Monoclinic Ag4GeCS6 from first principles

This crystal was derived from Ag2GeS3 (Cmc21) by replacing 50% of the Ge by C in an ordered pattern.

Structure relaxed by PBE in our DFT code. Also run on that structure: the hybrid PBE0 (VASP). Relaxed separately: the machine-learned potential SevenNet-0.

Computing times, on virtual CPUs of a shared Intel Xeon (Granite Rapids) server
Method | k-points | One run
PBE (our DFT code) | 4×4×4 | 2.1 min on 1 CPU
r2SCAN (our DFT code) | 4×4×4 | 95 s on 1 CPU
PBE0 (VASP) | 2×2×2 | not given
SevenNet-0 | n/a | under 1 s on 1 CPU
One run is the wall time to compute the 12-atom cell from scratch, at fixed geometry with those k-points, plus any analysis of its bands, orbitals and charges, which differs between methods.

An atom moved by 1.1 Å as the cell relaxed, so its bonds may not be those that it was built with. The formation energy's elemental references include diamond-cubic C and the S8 molecule.

Property | Method and value
Band gap (eV) | PBE gives 0.63, PBE0 gives 2.20
Formation energy (eV/atom) | PBE gives −0.021, SevenNet-0 gives −0.016
Volume per atom (Å³) | PBE gives 24.25, SevenNet-0 gives 24.13
Bulk modulus (GPa) | PBE gives 19, SevenNet-0 gives 11
Harmonic-mean electron mass (m_e) | PBE gives 0.519
Shear modulus (GPa) | PBE gives 7, SevenNet-0 gives 4

In PBE the gap is direct; the valence edge is mainly S p and Ag d.

At 0 K, PBE finds a vibration that is very soft or unstable, though PBE in the program VASP finds no imaginary vibration at the zone centre.

data_Ag4GeCS6
_symmetry_space_group_name_H-M 'Cm'
_symmetry_Int_Tables_number 8
_cell_length_a 7.005
_cell_length_b 11.815
_cell_length_c 7.047
_cell_angle_alpha 90
_cell_angle_beta 93.54
_cell_angle_gamma 90
loop_
_atom_site_label
_atom_site_fract_x
_atom_site_fract_y
_atom_site_fract_z
S1 0.5657 0 0.2096
S2 0.3477 0 0.6808
S3 0.2891 0.3415 0.6047
S4 0.2077 0.1302 0.1504
C1 0.3148 0 0.1648
Ge1 0.6166 0 0.5396
Ag1 0.1355 0.145 0.5161
Ag2 0.4453 0.3718 0.9144

Ge has 4 S at 2.18 to 2.33 Å; C has 3 S at 1.71 to 1.77 Å.